Relaxed structures: HfSn2SSe5

In HfSn2SSe5, every Hf atom was replaced by Ti, Zr or Mo. Each began in the structure of HfSn2SSe5, and the atoms and the lattice relaxed within its symmetry.

TiSn2SSe5 (P3m1), relaxed in rev-vdW-DF2 (VASP):
{"group": "P3m1", "cell": {"a": 3.742, "c": 18.119}, "sites": [["S", "1b", "1/3", "2/3", 0.0734], ["Se", "1b", "1/3", "2/3", 0.4166], ["Se", "1b", "1/3", "2/3", 0.7631], ["Se", "1c", "2/3", "1/3", 0.2358], ["Se", "1c", "2/3", "1/3", 0.5821], ["Se", "1c", "2/3", "1/3", 0.9233], ["Sn", "1a", 0, 0, 0.3261], ["Sn", "1a", 0, 0, 0.6726], ["Ti", "1a", 0, 0, 0.0071]]}

ZrSn2SSe5 (P3m1), relaxed in rev-vdW-DF2 (VASP):
{"group": "P3m1", "cell": {"a": 3.808, "c": 18.297}, "sites": [["S", "1b", "1/3", "2/3", 0.0798], ["Se", "1b", "1/3", "2/3", 0.4193], ["Se", "1b", "1/3", "2/3", 0.7564], ["Se", "1c", "2/3", "1/3", 0.2426], ["Se", "1c", "2/3", "1/3", 0.5795], ["Se", "1c", "2/3", "1/3", 0.9179], ["Sn", "1a", 0, 0, 0.3309], ["Sn", "1a", 0, 0, 0.668], ["Zr", "1a", 0, 0, 0.0057]]}

MoSn2SSe5 (P3m1), unstable to distortion according to a learned potential, relaxed in r2SCAN+rVV10 (VASP):
{"group": "P3m1", "cell": {"a": 3.678, "c": 18.379}, "sites": [["Mo", "1a", 0, 0, 0.0079], ["S", "1b", "1/3", "2/3", 0.0777], ["Se", "1b", "1/3", "2/3", 0.4121], ["Se", "1b", "1/3", "2/3", 0.7617], ["Se", "1c", "2/3", "1/3", 0.2351], ["Se", "1c", "2/3", "1/3", 0.5847], ["Se", "1c", "2/3", "1/3", 0.9242], ["Sn", "1a", 0, 0, 0.3235], ["Sn", "1a", 0, 0, 0.6731]]}

MoSn2SSe5 (P3m1), unstable to distortion according to a learned potential, relaxed in rev-vdW-DF2 (VASP):
{"group": "P3m1", "cell": {"a": 3.691, "c": 18.103}, "sites": [["Mo", "1a", 0, 0, 0.0075], ["S", "1b", "1/3", "2/3", 0.0784], ["Se", "1b", "1/3", "2/3", 0.4148], ["Se", "1b", "1/3", "2/3", 0.7657], ["Se", "1c", "2/3", "1/3", 0.2319], ["Se", "1c", "2/3", "1/3", 0.5826], ["Se", "1c", "2/3", "1/3", 0.922], ["Sn", "1a", 0, 0, 0.3232], ["Sn", "1a", 0, 0, 0.674]]}

TiSn2SSe5 (P3m1), held on the lattice of HfSn2SSe5, relaxed in r2SCAN+rVV10 (VASP):
{"group": "P3m1", "cell": {"a": 3.779, "c": 18.597}, "sites": [["S", "1b", "1/3", "2/3", 0.071], ["Se", "1b", "1/3", "2/3", 0.412], ["Se", "1b", "1/3", "2/3", 0.758], ["Se", "1c", "2/3", "1/3", 0.2403], ["Se", "1c", "2/3", "1/3", 0.5862], ["Se", "1c", "2/3", "1/3", 0.9272], ["Sn", "1a", 0, 0, 0.3261], ["Sn", "1a", 0, 0, 0.6721], ["Ti", "1a", 0, 0, 0.007]]}

TiSn2SSe5 (P3m1), held on the lattice of HfSn2SSe5, relaxed in rev-vdW-DF2 (VASP):
{"group": "P3m1", "cell": {"a": 3.794, "c": 18.376}, "sites": [["S", "1b", "1/3", "2/3", 0.0706], ["Se", "1b", "1/3", "2/3", 0.4147], ["Se", "1b", "1/3", "2/3", 0.7615], ["Se", "1c", "2/3", "1/3", 0.2378], ["Se", "1c", "2/3", "1/3", 0.5845], ["Se", "1c", "2/3", "1/3", 0.9248], ["Sn", "1a", 0, 0, 0.3262], ["Sn", "1a", 0, 0, 0.673], ["Ti", "1a", 0, 0, 0.0067]]}
